Relaxed structures: Ti2SiGe

In Ti2SiGe, every Ti atom was replaced by Ta or W. Each began in the structure of Ti2SiGe, and the atoms and the lattice relaxed within its symmetry.

Ti2SiGe (P2/m), relaxed in r2SCAN (our DFT code):
{"group": "P2/m", "cell": {"a": 2.862, "b": 3.773, "c": 5.727, "beta": 100.53}, "sites": [["Ge", "1f", 0, 0.5, 0.5], ["Si", "1b", 0, 0.5, 0], ["Ti", "2m", 0.4857, 0, 0.2437]]}

Ti2SiGe (P2/m), relaxed in N12 (VASP):
{"group": "P2/m", "cell": {"a": 2.82, "b": 3.747, "c": 5.638, "beta": 100.05}, "sites": [["Ge", "1f", 0, 0.5, 0.5], ["Si", "1b", 0, 0.5, 0], ["Ti", "2m", 0.4868, 0, 0.2443]]}

Ti2SiGe (P2/m), relaxed in r2SCAN+SOC (our DFT code):
{"group": "P2/m", "cell": {"a": 2.861, "b": 3.774, "c": 5.727, "beta": 100.52}, "sites": [["Ge", "1f", 0, 0.5, 0.5], ["Si", "1b", 0, 0.5, 0], ["Ti", "2m", 0.4855, 0, 0.2438]]}

Ti2SiGe (P2/m), relaxed in HSE06 (our DFT code):
{"group": "P2/m", "cell": {"a": 2.876, "b": 3.745, "c": 5.76, "beta": 101.79}, "sites": [["Ge", "1f", 0, 0.5, 0.5], ["Si", "1b", 0, 0.5, 0], ["Ti", "2m", 0.4886, 0, 0.244]]}

Ti2SiGe (P2/m), relaxed in vdW-DF2 (SIESTA):
{"group": "P2/m", "cell": {"a": 3.036, "b": 3.76, "c": 6.11, "beta": 104.0}, "sites": [["Ge", "1f", 0, 0.5, 0.5], ["Si", "1b", 0, 0.5, 0], ["Ti", "2m", 0.4937, 0, 0.2415]]}

Ta2SiGe (P2/m), unstable to distortion according to a learned potential, relaxed in N12 (VASP):
{"group": "P2/m", "cell": {"a": 2.965, "b": 3.753, "c": 5.858, "beta": 103.33}, "sites": [["Ge", "1f", 0, 0.5, 0.5], ["Si", "1e", 0.5, 0.5, 0], ["Ta", "2m", 0.2475, 0, 0.2428]]}

Ta2SiGe (P2/m), unstable to distortion according to a learned potential, relaxed in r2SCAN+SOC (our DFT code):
{"group": "P2/m", "cell": {"a": 2.974, "b": 3.785, "c": 5.883, "beta": 103.04}, "sites": [["Ge", "1f", 0, 0.5, 0.5], ["Si", "1e", 0.5, 0.5, 0], ["Ta", "2m", 0.247, 0, 0.2418]]}

Ta2SiGe (P2/m), unstable to distortion according to a learned potential, relaxed in HSE06 (our DFT code):
{"group": "P2/m", "cell": {"a": 2.981, "b": 3.777, "c": 5.878, "beta": 102.86}, "sites": [["Ge", "1f", 0, 0.5, 0.5], ["Si", "1e", 0.5, 0.5, 0], ["Ta", "2m", 0.2465, 0, 0.2421]]}

Ta2SiGe (P2/m), unstable to distortion according to a learned potential, relaxed in vdW-DF2 (SIESTA):
{"group": "P2/m", "cell": {"a": 3.07, "b": 3.873, "c": 6.076, "beta": 101.82}, "sites": [["Ge", "1f", 0, 0.5, 0.5], ["Si", "1e", 0.5, 0.5, 0], ["Ta", "2m", 0.2422, 0, 0.2363]]}

W2SiGe (P2/m), unstable to distortion according to a learned potential, relaxed in N12 (VASP):
{"group": "P2/m", "cell": {"a": 2.822, "b": 3.979, "c": 5.359, "beta": 98.57}, "sites": [["Ge", "1f", 0, 0.5, 0.5], ["Si", "1e", 0.5, 0.5, 0], ["W", "2m", 0.2462, 0, 0.2419]]}

W2SiGe (P2/m), unstable to distortion according to a learned potential, relaxed in r2SCAN+SOC (our DFT code):
{"group": "P2/m", "cell": {"a": 2.813, "b": 3.964, "c": 5.444, "beta": 100.3}, "sites": [["Ge", "1f", 0, 0.5, 0.5], ["Si", "1e", 0.5, 0.5, 0], ["W", "2m", 0.2485, 0, 0.2397]]}

W2SiGe (P2/m), unstable to distortion according to a learned potential, relaxed in HSE06 (our DFT code):
{"group": "P2/m", "cell": {"a": 2.801, "b": 3.959, "c": 5.45, "beta": 100.81}, "sites": [["Ge", "1f", 0, 0.5, 0.5], ["Si", "1e", 0.5, 0.5, 0], ["W", "2m", 0.2522, 0, 0.2392]]}

W2SiGe (P2/m), unstable to distortion according to a learned potential, relaxed in vdW-DF2 (SIESTA):
{"group": "P2/m", "cell": {"a": 2.91, "b": 4.115, "c": 5.634, "beta": 96.69}, "sites": [["Ge", "1f", 0, 0.5, 0.5], ["Si", "1e", 0.5, 0.5, 0], ["W", "2m", 0.223, 0, 0.2279]]}

W2SiGe (P2/m), held on the lattice of Ti2SiGe, relaxed in r2SCAN (our DFT code):
{"group": "P2/m", "cell": {"a": 2.862, "b": 3.774, "c": 5.727, "beta": 100.52}, "sites": [["Ge", "1f", 0, 0.5, 0.5], ["Si", "1b", 0, 0.5, 0], ["W", "2m", 0.3948, 0, 0.235]]}

W2SiGe (P2/m), held on the lattice of Ti2SiGe, relaxed in N12 (VASP):
{"group": "P2/m", "cell": {"a": 2.819, "b": 3.747, "c": 5.639, "beta": 100.04}, "sites": [["Ge", "1f", 0, 0.5, 0.5], ["Si", "1b", 0, 0.5, 0], ["W", "2m", 0.3754, 0, 0.2401]]}

W2SiGe (P2/m), held on the lattice of Ti2SiGe, relaxed in r2SCAN+SOC (our DFT code):
{"group": "P2/m", "cell": {"a": 2.861, "b": 3.774, "c": 5.727, "beta": 100.52}, "sites": [["Ge", "1f", 0, 0.5, 0.5], ["Si", "1b", 0, 0.5, 0], ["W", "2m", 0.397, 0, 0.2334]]}

W2SiGe (P2/m), held on the lattice of Ti2SiGe, relaxed in HSE06 (our DFT code):
{"group": "P2/m", "cell": {"a": 2.876, "b": 3.745, "c": 5.761, "beta": 101.79}, "sites": [["Ge", "1f", 0, 0.5, 0.5], ["Si", "1b", 0, 0.5, 0], ["W", "2m", 0.4051, 0, 0.2366]]}

W2SiGe (P2/m), held on the lattice of Ti2SiGe, relaxed in vdW-DF2 (SIESTA):
{"group": "P2/m", "cell": {"a": 3.038, "b": 3.76, "c": 6.109, "beta": 104.01}, "sites": [["Ge", "1f", 0, 0.5, 0.5], ["Si", "1b", 0, 0.5, 0], ["W", "2m", 0.4294, 0, 0.2247]]}
